Relaxed structures: FeVO4

In FeVO4, every Fe atom was replaced by Cr, Mn or Co. Each began in the structure of FeVO4, and the atoms and the lattice relaxed within its symmetry.

CrVO4 (Cmmm), spin-polarized, unstable to distortion according to a learned potential, relaxed in r2SCAN (VASP):
{"group": "Cmmm", "cell": {"a": 6.302, "b": 6.393, "c": 2.875}, "sites": [["Cr", "2a", 0, 0, 0], ["O", "4h", 0.2026, 0, 0.5], ["O", "4i", 0, 0.3051, 0], ["V", "2c", 0, 0.5, 0.5]]}

MnVO4 (Cmmm), spin-polarized, relaxed in r2SCAN (VASP):
{"group": "Cmmm", "cell": {"a": 6.277, "b": 6.326, "c": 2.886}, "sites": [["Mn", "2a", 0, 0, 0], ["O", "4h", 0.1971, 0, 0.5], ["O", "4i", 0, 0.3032, 0], ["V", "2c", 0, 0.5, 0.5]]}

CoVO4 (Cmmm), unstable to distortion according to a learned potential, relaxed in r2SCAN (VASP):
{"group": "Cmmm", "cell": {"a": 6.167, "b": 6.247, "c": 2.829}, "sites": [["Co", "2a", 0, 0, 0], ["O", "4h", 0.1975, 0, 0.5], ["O", "4i", 0, 0.3015, 0], ["V", "2c", 0, 0.5, 0.5]]}
